Crystal record: SrFe3Ge (P4/nmm)

The starting structure is that of SrAu3Ge (P4/nmm), with Au replaced by Fe.

Method
VASP relaxed the atoms and the lattice in PBE, with PBE PAW potentials (Fe_pv, Ge_d, Sr_sv), a 520 eV cutoff, Gaussian smearing of 0.1 eV and 5×5×5 k-points along the computed cell's own vectors. The spins are collinear and spin–orbit coupling is left out, so no moment has an orbital part. An atom's moment is the part within a sphere round it, so the atoms' moments needn't add up to the cell's. In a test, such moments on V to Ni lay typically 0.2 to 0.4 μB from measured ordered moments. In a test, a search of spin orders like the one below ended with antiparallel spins for three in four known antiferromagnets, and with parallel ones for seven in eight ferromagnets.

Computing times, on virtual CPUs of a shared Intel Xeon server
Method | k-points | Work | Runs | Total CPU time
PBE (VASP) | 5×5×5 | 1 cell of 10 atoms, relaxed | 7 | 2.3 h
A total includes any relaxation, mostly from another method's geometry, and further runs for band edges, spin states, other properties or references, whose cells and meshes can differ.

A machine-learned potential finds that the relaxed structure, once disturbed, distorts and gains about 18 meV per atom or more. The PBE formation energy is against the pure elements, each relaxed by the same method, and has no fitted corrections. In a test on known compounds, such values lay typically 0.05 eV per atom from measured enthalpies, and over 0.18 in one case of ten.

Results
Property | Method and value
Net spin moment of the 10-atom cell | PBE gives 12.64 μB
Formation energy | PBE gives 0.129 eV/atom
Volume | PBE gives 17.60 Å³ per atom

In PBE the state given has parallel spins, and no gap or one of under 0.1 eV. Its spins started with sizes of 3 μB on Fe. The crystal was first relaxed from a start with parallel spins, and two other patterns of signs were then tried at that geometry. The first state is the one given. The nearest other had antiparallel spins that cancel, and lay within 1 meV per atom of Fe of it, above or below. So small a difference leaves the true order open. The relaxation kept the symmetry of the atoms and their starting spins. Any distortions of under 0.02 Å were then averaged out.

As the formation energy is positive, the crystal is unstable against its elements in this method.

Structure
The crystal is tetragonal (P4/nmm). Its 10-atom cell in POSCAR format:
SrFe3Ge
1.0
5.723 0 0
0 5.723 0
0 0 5.3733
Fe Ge Sr
6 2 2
Direct
0.25 0.25 0.5
0.25 0.75 0.5
0.75 0.25 0.5
0.75 0.75 0.5
0.5 0 0.2659
0 0.5 0.7341
0.5 0 0.7664
0 0.5 0.2336
0.5 0.5 0
0 0 0

Spin moments in μB, in the same order of atoms:
PBE: 2.22 2.22 2.22 2.22 2.18 2.18 −0.10 −0.10 −0.05 −0.05